YTi2Ge4 (Immm)

This crystal was built from YSc2Si4 (Immm) by replacing Si by Ge, then replacing Sc by Ti.

How was it computed?
We optimised the atoms and lattice with plane-wave r2SCAN, keeping the symmetry. We then ran the hybrid HISS+SOC on the result. For comparison we relaxed it with the hybrid HSE06 and PBEsol.

Computing times, on virtual CPUs of a shared AMD EPYC server
Method | k-points | One run
r2SCAN | 10×10×10 | 1.8 min on 1 CPU
PBEsol | 10×10×10 | 65 s on 1 CPU
r2SCAN+SOC | 10×10×10 | 63 s on 4 CPUs
HISS+SOC | 8×8×8 | 4.1 min on 16 CPUs
HSE06 | 8×8×8 | 52 s on 8 CPUs
PBEsol+DMFT (w2dynamics) | 10×10×10 | not given
One run is the wall time to compute the 7-atom cell from scratch, at fixed geometry with those k-points, plus any analysis of its bands, orbitals and charges, which differs between methods. DMFT's k-points and times are for primitive cells, which can have fewer atoms, and one run covers its bands and all the iterations of its loop.

A machine-learned potential finds that this structure, once disturbed, distorts and gains at least 16 meV per atom. HSE06 tends to make a metal's bands too wide and its moments too large, so a GGA is often nearer to measurement. HISS+SOC tends to make a metal's bands too wide and its moments too large, so a GGA is often nearer to measurement. HISS is a doubly range-separated hybrid on PBE, with exact exchange only at middle range. The density of states is a broadened average over interpolated bands, and can be 20% or more from the value at the Fermi level itself.

Where are the atoms?
The crystal is orthorhombic (Immm). Its primitive cell in fractional coordinates:
a, b, c = 3.708, 3.819, 9.537 Å; α, β, γ = 101.55°, 101.21°, 90°
Ge 0.5778 0.5778 0.1556
Ge 0.4222 0.4222 0.8444
Ge 0.1733 0.6733 0.3466
Ge 0.8267 0.3267 0.6534
Ti 0.3147 0.8147 0.6293
Ti 0.6853 0.1853 0.3707
Y 0 0 0

What does the calculation predict?
Property | r2SCAN | HSE06 | PBEsol | HISS+SOC
Formation energy (eV/atom) | −0.536 | −0.519 | −0.570 | n/a
Volume per atom (Å³) | 18.52 | 18.38 | 18.00 | n/a
Density of states at E_F (states/eV per atom) | 0.48 | 0.39 | 0.58 | 0.36

It has no band gap in r2SCAN. It has none in HISS+SOC or HSE06 either. Dynamical mean-field theory (PBEsol+DMFT in w2dynamics; U = 3.7 eV and J = 0.57 eV on Ti d) describes the paramagnet at 600 K. Such results depend on U and J. The paramagnet is a Fermi liquid. It has a mass enhancement of 1.1 and no large unscreened d moment.

What is known of its stability?
At 0 K, the machine-learned potential PET-OMAD-S finds it unstable, with imaginary vibration in a supercell of 28 atoms (down to 47i cm⁻¹).